Relaxed structures: Pd3Bi

In Pd3Bi, one Bi atom in 8 (site 2 of 2) was replaced by Mg, Si or P. All runs used one cell of 32 atoms, in which the atoms and the lattice relaxed.

Pd3Bi (Pmma), relaxed in r2SCAN (our DFT code):
{"group": "Pmma", "cell": {"a": 9.472, "b": 5.797, "c": 5.031}, "sites": [["Bi", "2b", 0, 0.5, 0], ["Bi", "2e", 0.25, 0, 0.3521], ["Pd", "2a", 0, 0, 0], ["Pd", "2f", 0.25, 0.5, 0.3522], ["Pd", "4h", 0, 0.2494, 0.5], ["Pd", "4k", 0.25, 0.2497, 0.8405]]}

Pd3Bi (Pmma), relaxed in PBEsol (our DFT code):
{"group": "Pmma", "cell": {"a": 9.384, "b": 5.752, "c": 4.995}, "sites": [["Bi", "2b", 0, 0.5, 0], ["Bi", "2e", 0.25, 0, 0.3478], ["Pd", "2a", 0, 0, 0], ["Pd", "2f", 0.25, 0.5, 0.3523], ["Pd", "4h", 0, 0.2493, 0.5], ["Pd", "4k", 0.25, 0.2494, 0.8383]]}

Pd3Bi (Pmma), relaxed in r2SCAN+D3(BJ) (our DFT code):
{"group": "Pmma", "cell": {"a": 9.407, "b": 5.758, "c": 4.999}, "sites": [["Bi", "2b", 0, 0.5, 0], ["Bi", "2e", 0.25, 0, 0.3505], ["Pd", "2a", 0, 0, 0], ["Pd", "2f", 0.25, 0.5, 0.3508], ["Pd", "4h", 0, 0.2494, 0.5], ["Pd", "4k", 0.25, 0.2497, 0.8398]]}

Pd3Bi (Pmma), relaxed in rMS-RPBEl (VASP):
{"group": "Pmma", "cell": {"a": 9.447, "b": 5.781, "c": 5.03}, "sites": [["Bi", "2b", 0, 0.5, 0], ["Bi", "2e", 0.25, 0, 0.3486], ["Pd", "2a", 0, 0, 0], ["Pd", "2f", 0.25, 0.5, 0.3511], ["Pd", "4h", 0, 0.2493, 0.5], ["Pd", "4k", 0.25, 0.2495, 0.8383]]}

Pd3Bi (Pmma), relaxed in HSE06 (our DFT code):
{"group": "Pmma", "cell": {"a": 9.446, "b": 5.775, "c": 5.017}, "sites": [["Bi", "2b", 0, 0.5, 0], ["Bi", "2e", 0.25, 0, 0.3557], ["Pd", "2a", 0, 0, 0], ["Pd", "2f", 0.25, 0.5, 0.3483], ["Pd", "4h", 0, 0.2494, 0.5], ["Pd", "4k", 0.25, 0.2499, 0.8428]]}

Mg substituting for Bi (site 2 of 2) in Pd3Bi (Pmma), 1 in 8, relaxed in r2SCAN (our DFT code):
{"group": "Amm2", "cell": {"a": 9.449, "b": 11.6, "c": 9.926}, "sites": [["Bi", "2a", 0, 0, 0.321], ["Bi", "2a", 0, 0, 0.8226], ["Bi", "2b", 0.5, 0, 0.677], ["Bi", "8f", 0.2534, 0.2494, 0.001], ["Mg", "2b", 0.5, 0, 0.1741], ["Pd", "4c", 0.25, 0, 0.4998], ["Pd", "4c", 0.2564, 0, 0.0045], ["Pd", "4d", 0, 0.1252, 0.5769], ["Pd", "4d", 0, 0.1253, 0.0754], ["Pd", "4d", 0, 0.249, 0.3208], ["Pd", "4e", 0.5, 0.1219, 0.4188], ["Pd", "4e", 0.5, 0.1237, 0.924], ["Pd", "4e", 0.5, 0.2435, 0.1789], ["Pd", "8f", 0.2508, 0.1252, 0.7514], ["Pd", "8f", 0.2542, 0.1221, 0.2494]]}

Mg substituting for Bi (site 2 of 2) in Pd3Bi (Pmma), 1 in 8, relaxed in PBEsol (our DFT code):
{"group": "Amm2", "cell": {"a": 9.357, "b": 11.498, "c": 9.874}, "sites": [["Bi", "2a", 0, 0, 0.3229], ["Bi", "2a", 0, 0, 0.8251], ["Bi", "2b", 0.5, 0, 0.6747], ["Bi", "8f", 0.2531, 0.2496, 0.0009], ["Mg", "2b", 0.5, 0, 0.1723], ["Pd", "4c", 0.2498, 0, 0.5], ["Pd", "4c", 0.2558, 0, 0.0042], ["Pd", "4d", 0, 0.125, 0.5784], ["Pd", "4d", 0, 0.1252, 0.077], ["Pd", "4d", 0, 0.2489, 0.3211], ["Pd", "4e", 0.5, 0.122, 0.4174], ["Pd", "4e", 0.5, 0.1236, 0.9225], ["Pd", "4e", 0.5, 0.2443, 0.1787], ["Pd", "8f", 0.2506, 0.1252, 0.7513], ["Pd", "8f", 0.2538, 0.1223, 0.2494]]}

Mg substituting for Bi (site 2 of 2) in Pd3Bi (Pmma), 1 in 8, relaxed in r2SCAN+D3(BJ) (our DFT code):
{"group": "Amm2", "cell": {"a": 9.386, "b": 11.524, "c": 9.857}, "sites": [["Bi", "2a", 0, 0, 0.3215], ["Bi", "2a", 0, 0, 0.8234], ["Bi", "2b", 0.5, 0, 0.6763], ["Bi", "8f", 0.2533, 0.2495, 0.0009], ["Mg", "2b", 0.5, 0, 0.1737], ["Pd", "4c", 0.25, 0, 0.4998], ["Pd", "4c", 0.2562, 0, 0.0044], ["Pd", "4d", 0, 0.1251, 0.5773], ["Pd", "4d", 0, 0.1253, 0.0757], ["Pd", "4d", 0, 0.2489, 0.3214], ["Pd", "4e", 0.5, 0.122, 0.4186], ["Pd", "4e", 0.5, 0.1236, 0.9239], ["Pd", "4e", 0.5, 0.2438, 0.1784], ["Pd", "8f", 0.2508, 0.1251, 0.7514], ["Pd", "8f", 0.2542, 0.1222, 0.2492]]}

Mg substituting for Bi (site 2 of 2) in Pd3Bi (Pmma), 1 in 8, relaxed in rMS-RPBEl (VASP):
{"group": "Amm2", "cell": {"a": 9.424, "b": 11.572, "c": 9.924}, "sites": [["Bi", "2a", 0, 0, 0.3216], ["Bi", "2a", 0, 0, 0.8236], ["Bi", "2b", 0.5, 0, 0.6755], ["Bi", "8f", 0.2533, 0.2493, 0.0012], ["Mg", "2b", 0.5, 0, 0.1732], ["Pd", "4c", 0.25, 0, 0.4998], ["Pd", "4c", 0.2558, 0, 0.0043], ["Pd", "4d", 0, 0.1251, 0.5774], ["Pd", "4d", 0, 0.1253, 0.0761], ["Pd", "4d", 0, 0.2492, 0.3208], ["Pd", "4e", 0.5, 0.1224, 0.4187], ["Pd", "4e", 0.5, 0.1236, 0.9226], ["Pd", "4e", 0.5, 0.2439, 0.1789], ["Pd", "8f", 0.2507, 0.1251, 0.7513], ["Pd", "8f", 0.2536, 0.1224, 0.2497]]}

Mg substituting for Bi (site 2 of 2) in Pd3Bi (Pmma), 1 in 8, relaxed in HSE06 (our DFT code):
{"group": "Amm2", "cell": {"a": 9.434, "b": 11.6, "c": 9.854}, "sites": [["Bi", "2a", 0, 0, 0.3188], ["Bi", "2a", 0, 0, 0.819], ["Bi", "2b", 0.5, 0, 0.6788], ["Bi", "8f", 0.2535, 0.2489, 0.0009], ["Mg", "2b", 0.5, 0, 0.1777], ["Pd", "4c", 0.2497, 0, 0.4991], ["Pd", "4c", 0.2548, 0, 0.004], ["Pd", "4d", 0, 0.1253, 0.5742], ["Pd", "4d", 0, 0.1254, 0.0731], ["Pd", "4d", 0, 0.2499, 0.3213], ["Pd", "4e", 0.5, 0.1235, 0.4243], ["Pd", "4e", 0.5, 0.1236, 0.9248], ["Pd", "4e", 0.5, 0.2431, 0.1791], ["Pd", "8f", 0.2509, 0.1249, 0.7506], ["Pd", "8f", 0.2524, 0.1232, 0.25]]}

Si substituting for Bi (site 2 of 2) in Pd3Bi (Pmma), 1 in 8, relaxed in r2SCAN (our DFT code):
{"group": "Amm2", "cell": {"a": 9.326, "b": 12.232, "c": 9.54}, "sites": [["Bi", "2a", 0, 0, 0.3019], ["Bi", "2a", 0, 0, 0.8085], ["Bi", "2b", 0.5, 0, 0.7054], ["Bi", "8f", 0.2525, 0.2426, 0.492], ["Pd", "4c", 0.2441, 0, 0.9891], ["Pd", "4c", 0.2469, 0, 0.4965], ["Pd", "4d", 0, 0.1251, 0.5658], ["Pd", "4d", 0, 0.1291, 0.0554], ["Pd", "4d", 0, 0.2377, 0.3048], ["Pd", "4e", 0.5, 0.116, 0.4268], ["Pd", "4e", 0.5, 0.1168, 0.9931], ["Pd", "4e", 0.5, 0.2291, 0.7125], ["Pd", "8f", 0.2434, 0.1278, 0.7504], ["Pd", "8f", 0.2779, 0.1168, 0.2295], ["Si", "2b", 0.5, 0, 0.2087]]}

Si substituting for Bi (site 2 of 2) in Pd3Bi (Pmma), 1 in 8, relaxed in PBEsol (our DFT code):
{"group": "Amm2", "cell": {"a": 9.259, "b": 12.04, "c": 9.521}, "sites": [["Bi", "2a", 0, 0, 0.3063], ["Bi", "2a", 0, 0, 0.8132], ["Bi", "2b", 0.5, 0, 0.7013], ["Bi", "8f", 0.2517, 0.2428, 0.492], ["Pd", "4c", 0.2447, 0, 0.9906], ["Pd", "4c", 0.2478, 0, 0.4968], ["Pd", "4d", 0, 0.1244, 0.5688], ["Pd", "4d", 0, 0.1285, 0.0607], ["Pd", "4d", 0, 0.2399, 0.3077], ["Pd", "4e", 0.5, 0.1166, 0.4241], ["Pd", "4e", 0.5, 0.118, 0.9851], ["Pd", "4e", 0.5, 0.2312, 0.7085], ["Pd", "8f", 0.2447, 0.127, 0.7504], ["Pd", "8f", 0.2762, 0.1175, 0.2303], ["Si", "2b", 0.5, 0, 0.2033]]}

Si substituting for Bi (site 2 of 2) in Pd3Bi (Pmma), 1 in 8, relaxed in r2SCAN+D3(BJ) (our DFT code):
{"group": "Amm2", "cell": {"a": 9.256, "b": 12.157, "c": 9.47}, "sites": [["Bi", "2a", 0, 0, 0.302], ["Bi", "2a", 0, 0, 0.8087], ["Bi", "2b", 0.5, 0, 0.7055], ["Bi", "8f", 0.2527, 0.2424, 0.4926], ["Pd", "4c", 0.2443, 0, 0.9899], ["Pd", "4c", 0.2475, 0, 0.4973], ["Pd", "4d", 0, 0.1248, 0.5657], ["Pd", "4d", 0, 0.1292, 0.0551], ["Pd", "4d", 0, 0.2378, 0.3048], ["Pd", "4e", 0.5, 0.1164, 0.4268], ["Pd", "4e", 0.5, 0.1172, 0.9896], ["Pd", "4e", 0.5, 0.2299, 0.7107], ["Pd", "8f", 0.2438, 0.1278, 0.7512], ["Pd", "8f", 0.2763, 0.1171, 0.2304], ["Si", "2b", 0.5, 0, 0.2072]]}

Si substituting for Bi (site 2 of 2) in Pd3Bi (Pmma), 1 in 8, relaxed in rMS-RPBEl (VASP):
{"group": "Amm2", "cell": {"a": 9.306, "b": 12.197, "c": 9.526}, "sites": [["Bi", "2a", 0, 0, 0.3031], ["Bi", "2a", 0, 0, 0.8091], ["Bi", "2b", 0.5, 0, 0.7047], ["Bi", "8f", 0.2521, 0.2426, 0.4919], ["Pd", "4c", 0.2449, 0, 0.99], ["Pd", "4c", 0.2475, 0, 0.4966], ["Pd", "4d", 0, 0.1249, 0.5658], ["Pd", "4d", 0, 0.1285, 0.0562], ["Pd", "4d", 0, 0.2387, 0.3046], ["Pd", "4e", 0.5, 0.1159, 0.4265], ["Pd", "4e", 0.5, 0.1175, 0.9909], ["Pd", "4e", 0.5, 0.2302, 0.7127], ["Pd", "8f", 0.2439, 0.1273, 0.7505], ["Pd", "8f", 0.2777, 0.117, 0.2298], ["Si", "2b", 0.5, 0, 0.2071]]}

Si substituting for Bi (site 2 of 2) in Pd3Bi (Pmma), 1 in 8, relaxed in HSE06 (our DFT code):
{"group": "Amm2", "cell": {"a": 9.278, "b": 12.268, "c": 9.457}, "sites": [["Bi", "2a", 0, 0, 0.2973], ["Bi", "2a", 0, 0, 0.8039], ["Bi", "2b", 0.5, 0, 0.7073], ["Bi", "8f", 0.2533, 0.2414, 0.4948], ["Pd", "4c", 0.2444, 0, 0.9902], ["Pd", "4c", 0.248, 0, 0.4993], ["Pd", "4d", 0, 0.1249, 0.5638], ["Pd", "4d", 0, 0.1299, 0.046], ["Pd", "4d", 0, 0.2328, 0.3013], ["Pd", "4e", 0.5, 0.1168, 0.4281], ["Pd", "4e", 0.5, 0.1173, 0.9918], ["Pd", "4e", 0.5, 0.2275, 0.7105], ["Pd", "8f", 0.2416, 0.1292, 0.7546], ["Pd", "8f", 0.2764, 0.1173, 0.2309], ["Si", "2b", 0.5, 0, 0.2088]]}

P substituting for Bi (site 2 of 2) in Pd3Bi (Pmma), 1 in 8, relaxed in r2SCAN (our DFT code):
{"group": "Amm2", "cell": {"a": 9.32, "b": 11.481, "c": 10.194}, "sites": [["Bi", "2a", 0, 0, 0.3231], ["Bi", "2a", 0, 0, 0.8271], ["Bi", "2b", 0.5, 0, 0.6765], ["Bi", "8f", 0.249, 0.2481, 0.9982], ["P", "2b", 0.5, 0, 0.2361], ["Pd", "4c", 0.2465, 0, 0.5002], ["Pd", "4c", 0.2555, 0, 0.9977], ["Pd", "4d", 0, 0.1238, 0.0822], ["Pd", "4d", 0, 0.126, 0.5839], ["Pd", "4d", 0, 0.2445, 0.3248], ["Pd", "4e", 0.5, 0.1242, 0.4178], ["Pd", "4e", 0.5, 0.1248, 0.9143], ["Pd", "4e", 0.5, 0.2475, 0.1658], ["Pd", "8f", 0.2499, 0.1272, 0.7489], ["Pd", "8f", 0.2664, 0.1182, 0.2439]]}

P substituting for Bi (site 2 of 2) in Pd3Bi (Pmma), 1 in 8, relaxed in PBEsol (our DFT code):
{"group": "Amm2", "cell": {"a": 9.241, "b": 11.37, "c": 10.113}, "sites": [["Bi", "2a", 0, 0, 0.3262], ["Bi", "2a", 0, 0, 0.831], ["Bi", "2b", 0.5, 0, 0.6729], ["Bi", "8f", 0.249, 0.2481, 0.9981], ["P", "2b", 0.5, 0, 0.2293], ["Pd", "4c", 0.2475, 0, 0.5004], ["Pd", "4c", 0.2605, 0, 0.0012], ["Pd", "4d", 0, 0.1234, 0.0829], ["Pd", "4d", 0, 0.1255, 0.5848], ["Pd", "4d", 0, 0.2457, 0.3242], ["Pd", "4e", 0.5, 0.1238, 0.4155], ["Pd", "4e", 0.5, 0.1251, 0.9112], ["Pd", "4e", 0.5, 0.2429, 0.1649], ["Pd", "8f", 0.2503, 0.1268, 0.7488], ["Pd", "8f", 0.2629, 0.1189, 0.2458]]}

P substituting for Bi (site 2 of 2) in Pd3Bi (Pmma), 1 in 8, relaxed in r2SCAN+D3(BJ) (our DFT code):
{"group": "Amm2", "cell": {"a": 9.277, "b": 11.379, "c": 10.116}, "sites": [["Bi", "2a", 0, 0, 0.3243], ["Bi", "2a", 0, 0, 0.8286], ["Bi", "2b", 0.5, 0, 0.6738], ["Bi", "8f", 0.2492, 0.2479, 0.9985], ["P", "2b", 0.5, 0, 0.2318], ["Pd", "4c", 0.247, 0, 0.5007], ["Pd", "4c", 0.2592, 0, 0.0002], ["Pd", "4d", 0, 0.1236, 0.0817], ["Pd", "4d", 0, 0.1258, 0.584], ["Pd", "4d", 0, 0.2453, 0.3249], ["Pd", "4e", 0.5, 0.1241, 0.4168], ["Pd", "4e", 0.5, 0.1252, 0.9113], ["Pd", "4e", 0.5, 0.2428, 0.1642], ["Pd", "8f", 0.2502, 0.127, 0.7489], ["Pd", "8f", 0.2629, 0.1189, 0.2461]]}

P substituting for Bi (site 2 of 2) in Pd3Bi (Pmma), 1 in 8, relaxed in rMS-RPBEl (VASP):
{"group": "Amm2", "cell": {"a": 9.287, "b": 11.425, "c": 10.212}, "sites": [["Bi", "2a", 0, 0, 0.3262], ["Bi", "2a", 0, 0, 0.8303], ["Bi", "2b", 0.5, 0, 0.673], ["Bi", "8f", 0.2489, 0.2478, 0.9982], ["P", "2b", 0.5, 0, 0.2337], ["Pd", "4c", 0.2472, 0, 0.5003], ["Pd", "4c", 0.2593, 0, 0.0002], ["Pd", "4d", 0, 0.1234, 0.0837], ["Pd", "4d", 0, 0.1257, 0.5853], ["Pd", "4d", 0, 0.2455, 0.3254], ["Pd", "4e", 0.5, 0.1241, 0.4157], ["Pd", "4e", 0.5, 0.1251, 0.9096], ["Pd", "4e", 0.5, 0.2431, 0.1632], ["Pd", "8f", 0.2503, 0.127, 0.7485], ["Pd", "8f", 0.264, 0.1185, 0.2457]]}

P substituting for Bi (site 2 of 2) in Pd3Bi (Pmma), 1 in 8, relaxed in HSE06 (our DFT code):
{"group": "Amm2", "cell": {"a": 9.302, "b": 11.427, "c": 10.171}, "sites": [["Bi", "2a", 0, 0, 0.321], ["Bi", "2a", 0, 0, 0.8248], ["Bi", "2b", 0.5, 0, 0.6772], ["Bi", "8f", 0.249, 0.2477, 0.9987], ["P", "2b", 0.5, 0, 0.2387], ["Pd", "4c", 0.2468, 0, 0.5001], ["Pd", "4c", 0.2551, 0, 0.9976], ["Pd", "4d", 0, 0.1241, 0.0808], ["Pd", "4d", 0, 0.1261, 0.5831], ["Pd", "4d", 0, 0.2439, 0.3272], ["Pd", "4e", 0.5, 0.124, 0.4189], ["Pd", "4e", 0.5, 0.1258, 0.9127], ["Pd", "4e", 0.5, 0.2458, 0.1633], ["Pd", "8f", 0.25, 0.1273, 0.7488], ["Pd", "8f", 0.2657, 0.1184, 0.2452]]}
